Relaxed structures: In2GaAlO6

Shear strain was applied to In2GaAlO6 between [100] and [010]. The strain is the decrease of the right angle between them, in hundredths of a radian. Indices refer to the conventional cell of the ordered crystal (Cm). Only the atoms relaxed in the strained cells.

In2GaAlO6 (Cm), +2.25% shear strain between [100] and [010], relaxed in PBEsol (VASP):
10
Lattice="-0.0349 -3.1267 0 -6.0491 1.4955 -0.0005 1.7897 0.02 -6.1441" pbc="T T T"
O -2.153 -1.628 -5.519
In -0.136 0.071 -5.091
O 1.115 -1.514 -4.699
In -3.047 -0.039 -4.067
O -1.073 -0.027 -3.24
O -3.196 -1.595 -2.536
Al -1.294 -1.581 -1.939
O -5.486 -0.078 -1.49
Ga -4.538 -1.65 -1.195
O -1.663 -0.013 -0.946

In2GaAlO6 (Cm), +4.5% shear strain between [100] and [010], relaxed in PBEsol (VASP):
10
Lattice="-0.0701 -3.1266 0 -6.0315 1.4273 -0.0005 1.7897 0.0402 -6.1441" pbc="T T T"
O -2.181 -1.686 -5.52
In -0.129 0.127 -5.087
O 1.101 -1.479 -4.699
In -3.042 -0.075 -4.07
O -1.071 -0.053 -3.24
O -3.214 -1.624 -2.538
Al -1.313 -1.597 -1.937
O -5.488 -0.153 -1.49
Ga -4.557 -1.732 -1.199
O -1.665 -0.025 -0.943

In2GaAlO6 (Cm), +6.75% shear strain between [100] and [010], relaxed in PBEsol (VASP):
10
Lattice="-0.1053 -3.1266 0 -6.0139 1.359 -0.0005 1.7897 0.0603 -6.1441" pbc="T T T"
O -2.211 -1.735 -5.521
In -0.121 0.166 -5.081
O 1.088 -1.457 -4.7
In -3.037 -0.105 -4.074
O -1.069 -0.077 -3.241
O -3.232 -1.65 -2.539
Al -1.333 -1.61 -1.933
O -5.49 -0.223 -1.489
Ga -4.574 -1.811 -1.204
O -1.668 -0.034 -0.94
